Relaxed structures: CaCd

In CaCd, every Ca atom was replaced by Li, Sr or Eu. Each began in the structure of CaCd, and the atoms and the lattice relaxed within its symmetry.

CaCd (R-3m), unstable to distortion according to a learned potential, relaxed in PBEsol (VASP):
{"group": "R-3m", "cell": {"a": 3.785, "c": 14.47}, "sites": [["Ca", "3b", 0, 0, 0.5], ["Cd", "3a", 0, 0, 0]]}

LiCd (R-3m), relaxed in PBEsol (VASP):
{"group": "R-3m", "cell": {"a": 3.003, "c": 14.387}, "sites": [["Cd", "3a", 0, 0, 0], ["Li", "3b", 0, 0, 0.5]]}

SrCd (R-3m), unstable to distortion according to a learned potential, relaxed in PBEsol (VASP) (doubtful):
{"group": "R-3m", "cell": {"a": 4.505, "c": 12.69}, "sites": [["Cd", "3a", 0, 0, 0], ["Sr", "3b", 0, 0, 0.5]]}

EuCd (R-3m), spin-polarized, unstable to distortion according to a learned potential, relaxed in PBEsol (VASP):
{"group": "R-3m", "cell": {"a": 3.678, "c": 15.255}, "sites": [["Cd", "3a", 0, 0, 0], ["Eu", "3b", 0, 0, 0.5]]}

EuCd (R-3m), held on the lattice of CaCd, spin-polarized, relaxed in PBEsol (VASP):
{"group": "R-3m", "cell": {"a": 3.785, "c": 14.47}, "sites": [["Cd", "3a", 0, 0, 0], ["Eu", "3b", 0, 0, 0.5]]}
